Relaxed structures: ZrRe2

One point defect at a time was put into ZrRe2: Zr vacancy; Re vacancy (site 1 of 2); N interstitial. The perfect cell has 36 atoms. Its lattice was held, and the atoms relaxed.

ZrRe2 (P63/mmc), relaxed in r2SCAN:
{"group": "P6_3/mmc", "cell": {"a": 5.275, "c": 8.648}, "sites": [["Re", "2a", 0, 0, 0], ["Re", "6h", 0.1714, 0.3428, 0.25], ["Zr", "4f", "1/3", "2/3", 0.5619]]}

ZrRe2 (P63/mmc), relaxed in PBEsol:
{"group": "P6_3/mmc", "cell": {"a": 5.246, "c": 8.598}, "sites": [["Re", "2a", 0, 0, 0], ["Re", "6h", 0.1712, 0.3424, 0.75], ["Zr", "4f", "1/3", "2/3", 0.0618]]}

A neutral Zr vacancy in ZrRe2 (P63/mmc), 36-atom cell, relaxed in r2SCAN:
{"group": "P31m", "cell": {"a": 9.137, "c": 8.648}, "sites": [["Re", "3c", 0, 0.1609, 0.7521], ["Re", "3c", 0, 0.3353, 0.0001], ["Re", "3c", 0, 0.3372, 0.5], ["Re", "3c", 0, 0.5079, 0.2478], ["Re", "6d", 0.1635, 0.8311, 0.2518], ["Re", "6d", 0.17, 0.5058, 0.749], ["Zr", "1a", 0, 0, 0.0831], ["Zr", "2b", "1/3", "2/3", 0.0578], ["Zr", "2b", "1/3", "2/3", 0.4378], ["Zr", "3c", 0, 0.671, 0.9372], ["Zr", "3c", 0, 0.6861, 0.5567]]}

A neutral Zr vacancy in ZrRe2 (P63/mmc), 36-atom cell, relaxed in PBEsol:
{"group": "P31m", "cell": {"a": 9.086, "c": 8.598}, "sites": [["Re", "3c", 0, 0.4934, 0.7518], ["Re", "3c", 0, 0.6632, 0.4998], ["Re", "3c", 0, 0.6651, 0.9999], ["Re", "3c", 0, 0.8386, 0.2483], ["Re", "6d", 0.163, 0.3323, 0.7483], ["Re", "6d", 0.17, 0.6644, 0.2509], ["Zr", "1a", 0, 0, 0.9187], ["Zr", "2b", "1/3", "2/3", 0.5621], ["Zr", "2b", "1/3", "2/3", 0.9413], ["Zr", "3c", 0, 0.3151, 0.4433], ["Zr", "3c", 0, 0.3296, 0.0629]]}

A neutral Re vacancy (site 1 of 2) in ZrRe2 (P63/mmc), 36-atom cell, relaxed in r2SCAN:
{"group": "Amm2", "cell": {"a": 8.648, "b": 15.826, "c": 9.137}, "sites": [["Re", "2a", 0, 0, 0.1629], ["Re", "4c", 0.2536, 0, 0.3332], ["Re", "4d", 0, 0.081, 0.9188], ["Re", "4d", 0, 0.0855, 0.4181], ["Re", "4d", 0, 0.1664, 0.6633], ["Re", "4d", 0, 0.2482, 0.4208], ["Re", "4e", 0.5, 0.078, 0.7438], ["Re", "4e", 0.5, 0.083, 0.2555], ["Re", "4e", 0.5, 0.1673, 0.0046], ["Re", "4e", 0.5, 0.247, 0.247], ["Re", "8f", 0.2534, 0.1675, 0.8319], ["Zr", "4c", 0.1884, 0, 0.6656], ["Zr", "4c", 0.3124, 0, 0.9989], ["Zr", "8f", 0.1888, 0.1668, 0.1671], ["Zr", "8f", 0.3108, 0.1657, 0.4993]]}

A neutral Re vacancy (site 1 of 2) in ZrRe2 (P63/mmc), 36-atom cell, relaxed in PBEsol:
{"group": "Amm2", "cell": {"a": 8.598, "b": 15.738, "c": 9.086}, "sites": [["Re", "2a", 0, 0, 0.1636], ["Re", "4c", 0.2534, 0, 0.3339], ["Re", "4d", 0, 0.081, 0.9189], ["Re", "4d", 0, 0.0855, 0.4186], ["Re", "4d", 0, 0.1665, 0.6635], ["Re", "4d", 0, 0.2484, 0.4207], ["Re", "4e", 0.5, 0.0783, 0.7421], ["Re", "4e", 0.5, 0.0831, 0.2559], ["Re", "4e", 0.5, 0.1665, 0.0046], ["Re", "4e", 0.5, 0.2474, 0.2473], ["Re", "8f", 0.2531, 0.1672, 0.8316], ["Zr", "4c", 0.1886, 0, 0.6658], ["Zr", "4c", 0.3124, 0, 0.999], ["Zr", "8f", 0.1889, 0.1665, 0.1672], ["Zr", "8f", 0.3105, 0.1664, 0.4991]]}

A neutral N interstitial in ZrRe2 (P63/mmc), 36-atom cell, relaxed in r2SCAN:
37
Lattice="0 0 8.6481 0 9.137 0 -7.9129 4.5685 0" pbc="T T T"
Re -2.703 4.57 0.01
Zr -2.675 7.629 0.508
Zr -5.278 12.151 0.478
Zr -0.051 2.97 0.622
Re -2.646 2.982 2.149
Re -6.528 5.328 2.136
Re -3.969 5.349 2.148
Re -5.277 7.564 2.078
Re -3.912 9.905 2.077
Re -1.361 9.88 2.141
Re -7.895 12.145 2.132
Re -1.276 5.341 2.152
Re -6.629 9.934 2.179
Zr -5.232 3.03 3.735
Zr -2.62 7.612 3.745
Zr -7.879 7.583 3.777
Re -5.21 9.14 4.243
Re -2.573 4.541 4.323
Re -7.883 13.674 4.279
Zr -2.58 1.534 4.83
Zr -5.2 6.031 4.791
Zr -7.883 10.65 4.823
Re -6.464 8.195 6.258
Re -7.878 6.068 6.41
Re -3.851 8.335 6.441
Re -1.339 8.366 6.437
Re -5.21 10.715 6.41
Re -6.517 12.883 6.443
Re -3.928 3.774 6.451
Re -1.199 3.797 6.538
Re -2.595 6.121 6.466
N -7.393 8.882 7.824
Zr -5.251 6.043 8.067
Zr -0.068 6.239 8.133
Zr -2.639 10.645 8.079
Re -7.906 4.598 8.611
Re -5.392 9.125 8.554

A neutral N interstitial in ZrRe2 (P63/mmc), 36-atom cell, relaxed in PBEsol:
37
Lattice="0 0 8.5978 0 9.0862 0 -7.8689 4.5431 0" pbc="T T T"
Re -2.685 4.546 0.01
Zr -2.661 7.586 0.505
Zr -5.246 12.085 0.474
Zr -0.051 2.949 0.626
Re -2.632 2.969 2.138
Re -6.494 5.296 2.125
Re -3.946 5.319 2.14
Re -1.272 5.313 2.138
Re -5.246 7.522 2.065
Re -3.893 9.849 2.055
Re -1.356 9.823 2.13
Re -7.85 12.078 2.119
Re -6.591 9.878 2.162
Zr -5.203 3.011 3.713
Zr -2.605 7.569 3.727
Zr -7.836 7.543 3.754
Re -5.17 9.089 4.213
Re -2.554 4.517 4.3
Re -7.841 13.596 4.255
Zr -2.566 1.53 4.802
Zr -5.173 5.992 4.766
Zr -7.833 10.588 4.796
Re -6.422 8.144 6.208
Re -3.906 3.752 6.414
Re -7.839 6.036 6.373
Re -2.579 6.086 6.428
Re -3.83 8.294 6.406
Re -1.327 8.319 6.4
Re -5.184 10.651 6.372
Re -6.482 12.815 6.408
Re -1.184 3.783 6.511
N -7.361 8.825 7.768
Zr -5.223 6.012 8.024
Zr -2.626 10.587 8.031
Zr -0.065 6.21 8.089
Re -5.375 9.072 8.5
Re -7.864 4.574 8.563
